Relaxed structures: GeSi3

One point defect at a time was put into strained GeSi3: Si vacancy (next to 3 Ge and 1 Si); Ge interstitial. The perfect cell has 52 atoms. Its lattice was held, and the atoms relaxed.

A neutral Si vacancy (next to 3 Ge and 1 Si) in GeSi3 (R3m), under +1% of biaxial strain in the (0001) plane ({111} on the underlying cubic axes), 52-atom cell, spin-polarized, relaxed in PBEsol:
{"group": "R3", "cell": {"a": 14.16, "c": 18.896}, "sites": [["Ge", "3a", 0, 0, 0.2781], ["Ge", "9b", 0.026, 0.4344, 0.9453], ["Ge", "9b", 0.0525, 0.8741, 0.616], ["Ge", "9b", 0.1018, 0.7425, 0.9443], ["Ge", "9b", 0.1586, 0.0441, 0.9364], ["Si", "3a", 0, 0, 0.4059], ["Si", "3a", 0, 0, 0.796], ["Si", "9b", 0.0228, 0.4354, 0.4434], ["Si", "9b", 0.0255, 0.4355, 0.0729], ["Si", "9b", 0.0278, 0.4384, 0.5681], ["Si", "9b", 0.0502, 0.8736, 0.7448], ["Si", "9b", 0.0512, 0.8727, 0.1099], ["Si", "9b", 0.0522, 0.8729, 0.2348], ["Si", "9b", 0.1018, 0.7443, 0.4468], ["Si", "9b", 0.1027, 0.7436, 0.072], ["Si", "9b", 0.1074, 0.7451, 0.5716], ["Si", "9b", 0.1761, 0.0502, 0.0664], ["Si", "9b", 0.1795, 0.0514, 0.4458], ["Si", "9b", 0.1799, 0.0526, 0.5708]]}

A neutral Ge interstitial in GeSi3 (R3m), under +1% of biaxial strain in the (0001) plane ({111} on the underlying cubic axes), 52-atom cell, relaxed in PBEsol:
{"group": "R3", "cell": {"a": 14.16, "c": 18.896}, "sites": [["Ge", "3a", 0, 0, 0.0336], ["Ge", "3a", 0, 0, 0.2791], ["Ge", "9b", 0.0246, 0.436, 0.945], ["Ge", "9b", 0.0509, 0.872, 0.6108], ["Ge", "9b", 0.1031, 0.7437, 0.9447], ["Ge", "9b", 0.1839, 0.054, 0.9439], ["Si", "3a", 0, 0, 0.4064], ["Si", "3a", 0, 0, 0.773], ["Si", "3a", 0, 0, 0.8974], ["Si", "9b", 0.0244, 0.435, 0.57], ["Si", "9b", 0.0268, 0.4395, 0.0723], ["Si", "9b", 0.0369, 0.4388, 0.4467], ["Si", "9b", 0.0492, 0.8705, 0.7377], ["Si", "9b", 0.0516, 0.8728, 0.2372], ["Si", "9b", 0.053, 0.8711, 0.1134], ["Si", "9b", 0.0993, 0.7424, 0.5685], ["Si", "9b", 0.1004, 0.7419, 0.4446], ["Si", "9b", 0.1042, 0.7443, 0.0718], ["Si", "9b", 0.1789, 0.0503, 0.4452], ["Si", "9b", 0.179, 0.0509, 0.5691], ["Si", "9b", 0.1915, 0.0557, 0.076]]}
